Relaxed structures: Hf2ZrNbO8

One point defect at a time was put into Hf2ZrNbO8: O vacancy (site 4 of 6); Zr-on-Hf antisite; Nb interstitial. The perfect cell has 24 atoms. Its lattice was held, and the atoms relaxed.

A neutral O vacancy (site 4 of 6) in Hf2ZrNbO8 (Amm2), 24-atom cell, relaxed in PBEsol (VASP):
23
Lattice="0 -7.1124 0 7.1122 0 0 -3.5561 3.5562 5.1025" pbc="T T T"
Nb 1.691 -7.072 0.019
Nb 5.414 -7.072 0.019
O 1.937 -5.342 1.101
O 5.168 -5.342 1.101
O 1.509 -1.712 1.064
O 5.597 -1.712 1.064
O 3.553 -3.418 1.432
O 3.553 -0.092 1.441
O -0.003 -3.694 1.486
Hf -0.003 1.584 2.373
Hf 3.553 -1.721 2.518
Hf 3.553 1.761 2.543
Hf -0.003 -1.863 2.612
O -1.929 -1.819 3.645
O 1.922 -1.819 3.645
O -1.61 1.802 3.624
O 1.604 1.802 3.624
O -0.003 -0.167 3.916
O 3.553 0.174 3.987
O 3.553 -3.917 4.097
O -0.003 -3.193 4.202
Zr -1.791 0.037 5.083
Zr 1.784 0.037 5.083

A neutral Zr-on-Hf antisite in Hf2ZrNbO8 (Amm2), 24-atom cell, relaxed in PBEsol (VASP):
24
Lattice="0 -7.1124 0 7.1122 0 0 -3.5561 3.5562 5.1025" pbc="T T T"
Zr 1.776 -3.557 0.008
Zr 5.336 -3.557 0.008
O 1.78 -5.367 1.035
O 5.332 -5.367 1.035
O 1.796 -1.748 1.038
O 5.316 -1.748 1.038
O 3.556 -3.564 1.538
O 0 -3.54 1.522
O 0 -0.017 1.479
O 3.556 0.002 1.488
Hf 3.556 -1.761 2.546
Zr 0 1.756 2.545
Hf 3.556 1.75 2.537
Hf 0 -1.758 2.552
O -1.772 -1.796 3.588
O 1.772 -1.796 3.588
O -1.796 1.801 3.6
O 1.796 1.801 3.6
O 0 0 4.04
O 3.556 -0.015 4.033
O 0 -3.55 4.122
O 3.556 -3.525 4.124
Nb -1.779 -3.56 5.081
Nb 1.779 -3.56 5.081

A neutral Nb interstitial in Hf2ZrNbO8 (Amm2), 24-atom cell, relaxed in PBEsol (VASP):
25
Lattice="0 -7.1124 0 7.1122 0 0 -3.5561 3.5562 5.1025" pbc="T T T"
Zr 5.334 -3.556 0.139
O 1.778 -5.374 1.276
O 5.334 -5.397 1.264
O 0.055 -3.556 1.277
O 3.501 -3.556 1.277
O 1.778 -1.738 1.276
O 5.334 -1.716 1.264
O 0.035 0 1.275
O 3.521 0 1.275
Nb 1.778 0 2.522
Hf -0.116 -5.221 2.564
Hf 3.672 -5.221 2.564
Hf -0.116 -1.891 2.564
Hf 3.672 -1.891 2.564
O 1.778 -1.762 3.78
O 0.021 0 3.789
O 3.535 0 3.789
O 1.778 1.762 3.78
O 0.03 -3.556 3.886
O 3.526 -3.556 3.886
O -1.778 -1.744 3.855
O -1.778 1.744 3.855
Nb -1.778 -3.556 4.998
Nb 1.778 -3.556 5.073
Zr -1.778 0 5.097
